Relaxed structures: SrTi2ZrO6

Hydrostatic pressure was applied to SrTi2ZrO6. The atoms and the lattice relaxed at each pressure.

SrTi2ZrO6 (P4/mmm), spin-polarized, unstable to distortion according to a learned potential, relaxed in PBE (VASP):
{"group": "P4/mmm", "cell": {"a": 3.909, "c": 7.727}, "sites": [["O", "1a", 0, 0, 0], ["O", "1b", 0, 0, 0.5], ["O", "4i", 0, 0.5, 0.2764], ["Sr", "1c", 0.5, 0.5, 0], ["Ti", "2g", 0, 0, 0.2569], ["Zr", "1d", 0.5, 0.5, 0.5]]}

SrTi2ZrO6 (P4/mmm), spin-polarized, unstable to distortion according to a learned potential, relaxed in r2SCAN (VASP):
{"group": "P4/mmm", "cell": {"a": 3.886, "c": 7.666}, "sites": [["O", "1a", 0, 0, 0], ["O", "1b", 0, 0, 0.5], ["O", "4i", 0, 0.5, 0.2763], ["Sr", "1c", 0.5, 0.5, 0], ["Ti", "2g", 0, 0, 0.2566], ["Zr", "1d", 0.5, 0.5, 0.5]]}

SrTi2ZrO6 (P4/mmm), at 4 GPa, spin-polarized, relaxed in PBE (VASP):
{"group": "P4/mmm", "cell": {"a": 3.879, "c": 7.679}, "sites": [["O", "1a", 0, 0, 0], ["O", "1b", 0, 0, 0.5], ["O", "4i", 0, 0.5, 0.2758], ["Sr", "1c", 0.5, 0.5, 0], ["Ti", "2g", 0, 0, 0.2561], ["Zr", "1d", 0.5, 0.5, 0.5]]}

SrTi2ZrO6 (P4/mmm), at 4 GPa, spin-polarized, relaxed in r2SCAN (VASP):
{"group": "P4/mmm", "cell": {"a": 3.859, "c": 7.622}, "sites": [["O", "1a", 0, 0, 0], ["O", "1b", 0, 0, 0.5], ["O", "4i", 0, 0.5, 0.2758], ["Sr", "1c", 0.5, 0.5, 0], ["Ti", "2g", 0, 0, 0.2559], ["Zr", "1d", 0.5, 0.5, 0.5]]}

SrTi2ZrO6 (P4/mmm), at 8 GPa, spin-polarized, relaxed in PBE (VASP):
{"group": "P4/mmm", "cell": {"a": 3.852, "c": 7.636}, "sites": [["O", "1a", 0, 0, 0], ["O", "1b", 0, 0, 0.5], ["O", "4i", 0, 0.5, 0.2753], ["Sr", "1c", 0.5, 0.5, 0], ["Ti", "2g", 0, 0, 0.2553], ["Zr", "1d", 0.5, 0.5, 0.5]]}

SrTi2ZrO6 (P4/mmm), at 8 GPa, spin-polarized, relaxed in r2SCAN (VASP):
{"group": "P4/mmm", "cell": {"a": 3.835, "c": 7.581}, "sites": [["O", "1a", 0, 0, 0], ["O", "1b", 0, 0, 0.5], ["O", "4i", 0, 0.5, 0.2754], ["Sr", "1c", 0.5, 0.5, 0], ["Ti", "2g", 0, 0, 0.2553], ["Zr", "1d", 0.5, 0.5, 0.5]]}

SrTi2ZrO6 (P4/mmm), at 12 GPa, spin-polarized, relaxed in PBE (VASP):
{"group": "P4/mmm", "cell": {"a": 3.827, "c": 7.594}, "sites": [["O", "1a", 0, 0, 0], ["O", "1b", 0, 0, 0.5], ["O", "4i", 0, 0.5, 0.2749], ["Sr", "1c", 0.5, 0.5, 0], ["Ti", "2g", 0, 0, 0.2548], ["Zr", "1d", 0.5, 0.5, 0.5]]}

SrTi2ZrO6 (P4/mmm), at 12 GPa, spin-polarized, relaxed in r2SCAN (VASP):
{"group": "P4/mmm", "cell": {"a": 3.812, "c": 7.544}, "sites": [["O", "1a", 0, 0, 0], ["O", "1b", 0, 0, 0.5], ["O", "4i", 0, 0.5, 0.2751], ["Sr", "1c", 0.5, 0.5, 0], ["Ti", "2g", 0, 0, 0.2548], ["Zr", "1d", 0.5, 0.5, 0.5]]}

SrTi2ZrO6 (P4/mmm), at 16 GPa, spin-polarized, relaxed in PBE (VASP):
{"group": "P4/mmm", "cell": {"a": 3.805, "c": 7.556}, "sites": [["O", "1a", 0, 0, 0], ["O", "1b", 0, 0, 0.5], ["O", "4i", 0, 0.5, 0.2746], ["Sr", "1c", 0.5, 0.5, 0], ["Ti", "2g", 0, 0, 0.2543], ["Zr", "1d", 0.5, 0.5, 0.5]]}

SrTi2ZrO6 (P4/mmm), at 16 GPa, spin-polarized, relaxed in r2SCAN (VASP):
{"group": "P4/mmm", "cell": {"a": 3.791, "c": 7.51}, "sites": [["O", "1a", 0, 0, 0], ["O", "1b", 0, 0, 0.5], ["O", "4i", 0, 0.5, 0.2748], ["Sr", "1c", 0.5, 0.5, 0], ["Ti", "2g", 0, 0, 0.2543], ["Zr", "1d", 0.5, 0.5, 0.5]]}
